Relaxed structures: InGaNAs

In InGaNAs, a fraction x of the In atoms was replaced by Al. Every composition used one cell of 8 atoms with 2 of these sites, and the atoms and the lattice relaxed.

InGaNAs (Pmc21), relaxed in rMS-RPBEl (VASP):
{"group": "Pmc2_1", "cell": {"a": 3.866, "b": 6.572, "c": 6.013}, "sites": [["As", "2b", 0.5, 0.1897, 0.6039], ["Ga", "2a", 0, 0.3782, 0.461], ["In", "2b", 0.5, 0.2104, 0.0429], ["N", "2a", 0, 0.3659, 0.1322]]}

InGaNAs (Pmc21), relaxed in HISS (our DFT code):
{"group": "Pmc2_1", "cell": {"a": 3.779, "b": 6.489, "c": 5.947}, "sites": [["As", "2b", 0.5, 0.1859, 0.6044], ["Ga", "2a", 0, 0.3763, 0.4632], ["In", "2b", 0.5, 0.2129, 0.0395], ["N", "2a", 0, 0.3664, 0.1329]]}

InGaNAs (Pmc21), relaxed in HSE06 (our DFT code):
{"group": "Pmc2_1", "cell": {"a": 3.813, "b": 6.534, "c": 5.983}, "sites": [["As", "2b", 0.5, 0.1869, 0.604], ["Ga", "2a", 0, 0.3773, 0.463], ["In", "2b", 0.5, 0.2125, 0.0403], ["N", "2a", 0, 0.3657, 0.1327]]}

AlInGa2N2As2 (Pm), relaxed in r2SCAN (our DFT code):
{"group": "Pm", "cell": {"a": 5.912, "b": 3.666, "c": 6.382, "beta": 91.21}, "sites": [["Al", "1b", 0.5425, 0.5, 0.2235], ["As", "1b", 0.1281, 0.5, 0.1891], ["As", "1b", 0.6009, 0.5, 0.8328], ["Ga", "1a", 0.4623, 0, 0.622], ["Ga", "1a", 0.9604, 0, 0.3662], ["In", "1b", 0.0357, 0.5, 0.7921], ["N", "1a", 0.1296, 0, 0.6311], ["N", "1a", 0.6205, 0, 0.3433]]}

AlInGa2N2As2 (Pm), relaxed in PBEsol (our DFT code):
{"group": "Pm", "cell": {"a": 5.897, "b": 3.663, "c": 6.371, "beta": 91.23}, "sites": [["Al", "1b", 0.5452, 0.5, 0.2256], ["As", "1b", 0.1285, 0.5, 0.1879], ["As", "1b", 0.6001, 0.5, 0.8338], ["Ga", "1a", 0.4619, 0, 0.6215], ["Ga", "1a", 0.9597, 0, 0.3658], ["In", "1b", 0.0351, 0.5, 0.7909], ["N", "1a", 0.1291, 0, 0.6308], ["N", "1a", 0.6203, 0, 0.3437]]}

AlInGa2N2As2 (Pm), relaxed in rMS-RPBEl (VASP):
{"group": "Pm", "cell": {"a": 5.949, "b": 3.691, "c": 6.43, "beta": 91.23}, "sites": [["Al", "1b", 0.5451, 0.5, 0.2252], ["As", "1b", 0.129, 0.5, 0.1885], ["As", "1b", 0.6001, 0.5, 0.8336], ["Ga", "1a", 0.4607, 0, 0.6215], ["Ga", "1a", 0.9608, 0, 0.3657], ["In", "1b", 0.0346, 0.5, 0.7925], ["N", "1a", 0.1291, 0, 0.6299], ["N", "1a", 0.6207, 0, 0.3432]]}

AlInGa2N2As2 (Pm), relaxed in HISS (our DFT code):
{"group": "Pm", "cell": {"a": 5.875, "b": 3.64, "c": 6.342, "beta": 91.17}, "sites": [["Al", "1b", 0.5428, 0.5, 0.2234], ["As", "1b", 0.1278, 0.5, 0.1876], ["As", "1b", 0.602, 0.5, 0.8326], ["Ga", "1a", 0.4613, 0, 0.622], ["Ga", "1a", 0.9602, 0, 0.3665], ["In", "1b", 0.0358, 0.5, 0.7914], ["N", "1a", 0.129, 0, 0.6313], ["N", "1a", 0.621, 0, 0.3451]]}

AlInGa2N2As2 (Pm), relaxed in HSE06 (our DFT code):
{"group": "Pm", "cell": {"a": 5.908, "b": 3.665, "c": 6.38, "beta": 91.23}, "sites": [["Al", "1b", 0.5435, 0.5, 0.2237], ["As", "1b", 0.1283, 0.5, 0.1884], ["As", "1b", 0.6015, 0.5, 0.833], ["Ga", "1a", 0.4613, 0, 0.6212], ["Ga", "1a", 0.9598, 0, 0.3668], ["In", "1b", 0.0361, 0.5, 0.7915], ["N", "1a", 0.1289, 0, 0.6316], ["N", "1a", 0.6205, 0, 0.3438]]}

AlGaNAs (Pmc21), relaxed in HISS (our DFT code):
{"group": "Pmc2_1", "cell": {"a": 3.515, "b": 6.165, "c": 5.785}, "sites": [["Al", "2b", 0.5, 0.2208, 0.0411], ["As", "2b", 0.5, 0.1686, 0.625], ["Ga", "2a", 0, 0.369, 0.4579], ["N", "2a", 0, 0.3464, 0.116]]}

AlGaNAs (Pmc21), relaxed in HSE06 (our DFT code):
{"group": "Pmc2_1", "cell": {"a": 3.536, "b": 6.195, "c": 5.816}, "sites": [["Al", "2b", 0.5, 0.2209, 0.0416], ["As", "2b", 0.5, 0.1685, 0.6254], ["Ga", "2a", 0, 0.3695, 0.4576], ["N", "2a", 0, 0.3451, 0.1154]]}
